Relaxed structures: HfZrN2

In HfZrN2, every Zr atom was replaced by Ti or Ru. Each began in the structure of HfZrN2, and the atoms and the lattice relaxed within its symmetry.

HfRuN2 (P-6m2), unstable to distortion according to a learned potential, relaxed in PBEsol (Quantum ESPRESSO):
{"group": "P-6m2", "cell": {"a": 3.092, "c": 5.148}, "sites": [["Hf", "1f", "2/3", "1/3", 0.5], ["N", "2h", "1/3", "2/3", 0.2474], ["Ru", "1a", 0, 0, 0]]}

HfRuN2 (P-6m2), held on the lattice of HfZrN2, relaxed in PBEsol (Quantum ESPRESSO):
{"group": "P-6m2", "cell": {"a": 3.143, "c": 5.414}, "sites": [["Hf", "1f", "2/3", "1/3", 0.5], ["N", "2h", "1/3", "2/3", 0.2512], ["Ru", "1a", 0, 0, 0]]}
